Crystal record: MoW3O8 (P-6m2)

This crystal was modelled from WS2 (P63/mmc) by replacing S by O, then replacing 25% of the W by Mo in an ordered pattern. Its cell repeats the parent's along one axis only, so it is a superlattice, whose gap and energy can be far from those of a well-mixed alloy.

How was it computed?
Structure relaxed by PBE+D3(BJ) in the program VASP. Relaxed separately: the machine-learned potential PET-OMAD-S+D3(BJ).

Computing times, on virtual CPUs of a shared server
Method | k-points | One run
PBE+D3(BJ) (VASP) | 10×10×1 | 2.7 min on 1 CPU
PET-OMAD-S+D3(BJ) | n/a | under 1 s on 1 CPU
One run is the wall time to compute the 12-atom cell from scratch, at fixed geometry with those k-points, plus any analysis of its bands, orbitals and charges, which differs between methods.

Spin-orbit coupling is left out of the properties listed below, though the crystal holds W.

What does the calculation predict?
Method | Band gap (eV) | Formation energy (eV/atom) | Volume per atom (Å³) | Bulk modulus (GPa)
PBE+D3(BJ) | 0.35 | −1.902 | 11.56 | n/a
PET-OMAD-S+D3(BJ) | n/a | n/a | 11.32 | 102

In PBE+D3(BJ) the gap is indirect; the valence edge is mainly W d and O p; the conduction edge is mainly Mo d.

What is known of its stability?
At 0 K, PET-OMAD-S+D3(BJ) finds no imaginary vibration in a supercell of 48 atoms.

Where are the atoms?
data_MoW3O8
_symmetry_space_group_name_H-M 'P-6m2'
_symmetry_Int_Tables_number 187
_cell_length_a 2.827
_cell_length_b 2.827
_cell_length_c 20.037
_cell_angle_alpha 90
_cell_angle_beta 90
_cell_angle_gamma 120
loop_
_atom_site_label
_atom_site_fract_x
_atom_site_fract_y
_atom_site_fract_z
O1 0.3333 0.6667 0.1874
O2 0.3333 0.6667 0.3112
O3 0.6667 0.3333 0.061
O4 0.6667 0.3333 0.4381
Mo1 0.3333 0.6667 0
W1 0.3333 0.6667 0.5
W2 0.6667 0.3333 0.2493